Crystal record: YVO3 (Imma)

The starting structure is that of LaCoO3 (C2/c), with Co replaced by V and La replaced by Y.

Method
VASP relaxed the cell in PBEsol, with PBE PAW potentials (O, V_sv, Y_sv), a 520 eV cutoff, Gaussian smearing of 0.1 eV. A copy was also relaxed with the machine-learned potential CHGNet 0.3.0.

Computing times, on virtual CPUs of a shared server
Method | k-points | One run
PBEsol (VASP) | 7×7×7 | 4 min on 2 CPUs
CHGNet 0.3.0 | n/a | under 1 s on 1 CPU
One run is the wall time to compute the 10-atom cell from scratch, at fixed geometry with those k-points, plus any analysis of its bands, orbitals and charges, which differs between methods.

A machine-learned potential finds that this structure, once disturbed, distorts and gains at least 11 meV per atom. PBEsol often misses the gap of magnetic compounds like this one. Bulk YVO3 was computed with parallel spins. At its relaxed geometry under PBEsol, one antiparallel start ends about 115 meV per magnetic atom higher, and no other order was tried. The k-mesh alone can make changes of about 3% in the density of states, so its trend here is hardly resolved.

Structure
The crystal is orthorhombic (Imma). Its primitive cell in POSCAR format:
YVO3
1.0
3.8412 -2.6799 -2.681
3.8412 2.6799 -2.681
0 0 5.3621
O V Y
6 2 2
Direct
0.6852 0.6852 0.6852
0.3148 0.3148 0.3148
0.3148 0.3148 0.8148
0.6852 0.6852 0.1852
0.1364 0.8636 0.25
0.8636 0.1364 0.75
0 0.5 0
0.5 0 0.5
0.7261 0.2739 0.25
0.2739 0.7261 0.75

Stability
At 0 K, CHGNet 0.3.0 finds it unstable, with imaginary vibration at the zone centre (down to 47i cm⁻¹).

Properties
Property | PBEsol | CHGNet 0.3.0
Formation energy (eV/atom) | −3.001 | n/a
Spin moment per atom (μB) | 0.40 | n/a
Volume per atom (Å³) | 11.04 | 11.88
Bulk modulus (GPa) | n/a | 144

It has no band gap in PBEsol, and the states at the Fermi level are mainly V d.

Experiment
A sample of this composition has been made, with a cell that fits Pnma (quoted by Ulrich et al., 2003).